Relaxed structures: Cs3RbN6I2

In Cs3RbN6I2, every I atom was replaced by Cl or Br. Each began in the structure of Cs3RbN6I2, and the atoms and the lattice relaxed within its symmetry.

Cs3RbN6I2 (P4), relaxed in SCAN+rVV10 (VASP):
{"group": "P4", "cell": {"a": 6.417, "c": 8.29}, "sites": [["Cs", "1a", 0, 0, 0.2608], ["Cs", "1a", 0, 0, 0.7393], ["Cs", "1b", 0.5, 0.5, 0.7435], ["I", "2c", 0, 0.5, 0.0086], ["N", "2c", 0, 0.5, 0.495], ["N", "4d", 0.1353, 0.625, 0.4951], ["Rb", "1b", 0.5, 0.5, 0.269]]}

Cs3RbN6I2 (P4), relaxed in LDA (CP2K):
{"group": "P4", "cell": {"a": 6.27, "c": 8.098}, "sites": [["Cs", "1a", 0, 0, 0.2592], ["Cs", "1a", 0, 0, 0.739], ["Cs", "1b", 0.5, 0.5, 0.7448], ["I", "2c", 0, 0.5, 0.0074], ["N", "2c", 0, 0.5, 0.4953], ["N", "4d", 0.1392, 0.6291, 0.4954], ["Rb", "1b", 0.5, 0.5, 0.2702]]}

Cs3RbN6Cl2 (P4), relaxed in PBEsol (our DFT code):
{"group": "P4", "cell": {"a": 6.091, "c": 7.933}, "sites": [["Cl", "2c", 0, 0.5, 0.0059], ["Cs", "1a", 0, 0, 0.2358], ["Cs", "1a", 0, 0, 0.758], ["Cs", "1b", 0.5, 0.5, 0.7687], ["N", "2c", 0, 0.5, 0.4955], ["N", "4d", 0.1411, 0.6331, 0.4956], ["Rb", "1b", 0.5, 0.5, 0.2524]]}

Cs3RbN6Cl2 (P4), relaxed in SCAN+rVV10 (VASP):
{"group": "P4", "cell": {"a": 6.072, "c": 7.931}, "sites": [["Cl", "2c", 0, 0.5, 0.0092], ["Cs", "1a", 0, 0, 0.2367], ["Cs", "1a", 0, 0, 0.7597], ["Cs", "1b", 0.5, 0.5, 0.77], ["N", "2c", 0, 0.5, 0.4946], ["N", "4d", 0.1428, 0.632, 0.4947], ["Rb", "1b", 0.5, 0.5, 0.2474]]}

Cs3RbN6Cl2 (P4), relaxed in LDA (CP2K):
{"group": "P4", "cell": {"a": 5.948, "c": 7.742}, "sites": [["Cl", "2c", 0, 0.5, 0.007], ["Cs", "1a", 0, 0, 0.2347], ["Cs", "1a", 0, 0, 0.7604], ["Cs", "1b", 0.5, 0.5, 0.7711], ["N", "2c", 0, 0.5, 0.4951], ["N", "4d", 0.1459, 0.6366, 0.4954], ["Rb", "1b", 0.5, 0.5, 0.2483]]}

Cs3RbN6Br2 (P4), relaxed in PBEsol (our DFT code):
{"group": "P4", "cell": {"a": 6.218, "c": 8.05}, "sites": [["Br", "2c", 0, 0.5, 0.0063], ["Cs", "1a", 0, 0, 0.2448], ["Cs", "1a", 0, 0, 0.7511], ["Cs", "1b", 0.5, 0.5, 0.7588], ["N", "2c", 0, 0.5, 0.4955], ["N", "4d", 0.1386, 0.6301, 0.4956], ["Rb", "1b", 0.5, 0.5, 0.2591]]}

Cs3RbN6Br2 (P4), relaxed in SCAN+rVV10 (VASP):
{"group": "P4", "cell": {"a": 6.215, "c": 8.032}, "sites": [["Br", "2c", 0, 0.5, 0.0088], ["Cs", "1a", 0, 0, 0.2453], ["Cs", "1a", 0, 0, 0.7531], ["Cs", "1b", 0.5, 0.5, 0.7598], ["N", "2c", 0, 0.5, 0.4948], ["N", "4d", 0.1399, 0.6286, 0.4948], ["Rb", "1b", 0.5, 0.5, 0.2554]]}

Cs3RbN6Br2 (P4), relaxed in LDA (CP2K):
{"group": "P4", "cell": {"a": 6.082, "c": 7.858}, "sites": [["Br", "2c", 0, 0.5, 0.007], ["Cs", "1a", 0, 0, 0.2436], ["Cs", "1a", 0, 0, 0.7529], ["Cs", "1b", 0.5, 0.5, 0.7608], ["N", "2c", 0, 0.5, 0.4951], ["N", "4d", 0.1429, 0.6335, 0.4954], ["Rb", "1b", 0.5, 0.5, 0.257]]}

Cs3RbN6Br2 (P4), held on the lattice of Cs3RbN6I2, relaxed in r2SCAN (our DFT code):
{"group": "P4", "cell": {"a": 6.5, "c": 8.413}, "sites": [["Br", "2c", 0, 0.5, 0.0052], ["Cs", "1a", 0, 0, 0.2469], ["Cs", "1a", 0, 0, 0.746], ["Cs", "1b", 0.5, 0.5, 0.7572], ["N", "2c", 0, 0.5, 0.4951], ["N", "4d", 0.1329, 0.6232, 0.4952], ["Rb", "1b", 0.5, 0.5, 0.2685]]}

Cs3RbN6Br2 (P4), held on the lattice of Cs3RbN6I2, relaxed in PBEsol (our DFT code):
{"group": "P4", "cell": {"a": 6.402, "c": 8.295}, "sites": [["Br", "2c", 0, 0.5, 0.0039], ["Cs", "1a", 0, 0, 0.2458], ["Cs", "1a", 0, 0, 0.7461], ["Cs", "1b", 0.5, 0.5, 0.758], ["N", "2c", 0, 0.5, 0.4955], ["N", "4d", 0.1346, 0.6266, 0.4956], ["Rb", "1b", 0.5, 0.5, 0.2691]]}

Cs3RbN6Br2 (P4), held on the lattice of Cs3RbN6I2, relaxed in SCAN+rVV10 (VASP):
{"group": "P4", "cell": {"a": 6.415, "c": 8.298}, "sites": [["Br", "2c", 0, 0.5, 0.0066], ["Cs", "1a", 0, 0, 0.2475], ["Cs", "1a", 0, 0, 0.7489], ["Cs", "1b", 0.5, 0.5, 0.7575], ["N", "2c", 0, 0.5, 0.4947], ["N", "4d", 0.1345, 0.626, 0.4948], ["Rb", "1b", 0.5, 0.5, 0.2645]]}

Cs3RbN6Br2 (P4), held on the lattice of Cs3RbN6I2, relaxed in LDA (CP2K):
{"group": "P4", "cell": {"a": 6.271, "c": 8.096}, "sites": [["Br", "2c", 0, 0.5, 0.0044], ["Cs", "1a", 0, 0, 0.2448], ["Cs", "1a", 0, 0, 0.7479], ["Cs", "1b", 0.5, 0.5, 0.7586], ["N", "2c", 0, 0.5, 0.4954], ["N", "4d", 0.1386, 0.6299, 0.4956], ["Rb", "1b", 0.5, 0.5, 0.2668]]}
